Crystal record: TiTa2NbSi8 (Pmm2)

The starting structure is that of TiSi2 (Cmcm), with 1/2 of the Ti replaced by Ta and 1/4 of the Ti replaced by Nb in one ordered arrangement.

r2SCAN: meta-GGA DFT (VASP), gave the structure
PBE: plane-wave DFT (VASP), relaxed for itself
MACE-MPA-0: machine-learned potential, relaxed for itself
PW91: plane-wave DFT (GPAW), relaxed for itself

Computing times, on virtual CPUs of a shared server
Method | k-points | One run
r2SCAN (VASP) | 10×10×3 | not given
r2SCAN (GPAW) | 10×10×3 | 3 min on 8 CPUs
PBE (VASP) | 10×10×3 | not given
PW91 (GPAW) | 10×10×3 | 1.9 min on 6 CPUs
revTPSS (VASP) | 10×10×3 | not given
MACE-MPA-0 | n/a | under 1 s on 1 CPU
One run is the wall time to compute the 12-atom cell from scratch, at fixed geometry with those k-points, plus any analysis of its bands, orbitals and charges, which differs between methods.

The density of states is a broadened average over interpolated bands, and can be 20% or more from the value at the Fermi level itself.

The crystal is orthorhombic (Pmm2). Its primitive cell in extended XYZ format, in Å:
12
Lattice="3.5371 0 0 0 3.5673 0 0 0 14.0181" pbc="T T T"
Si 1.769 0 0.784
Si 1.769 1.784 13.184
Si 1.769 0 10.432
Si 1.769 1.784 3.542
Si 0 0 7.897
Si 0 1.784 6.3
Si 0 0 3.531
Si 0 1.784 10.437
Ti 1.769 1.784 8.479
Nb 1.769 0 5.528
Ta 0 0 12.437
Ta 0 1.784 1.559

At 0 K, MACE-MPA-0 finds no imaginary vibration in a supercell of 48 atoms.

Method | Formation energy (eV/atom) | Volume per atom (Å³) | Bulk modulus (GPa) | Density of states within 0.4 eV of E_F (states/eV per atom)
r2SCAN | −0.354 | 14.74 | n/a | 0.38
PBE | −0.373 | 14.93 | n/a | 0.43
MACE-MPA-0 | −0.432 | 14.61 | 166 | n/a
PW91 | −0.340 | 15.04 | n/a | 0.43

It has no band gap in r2SCAN.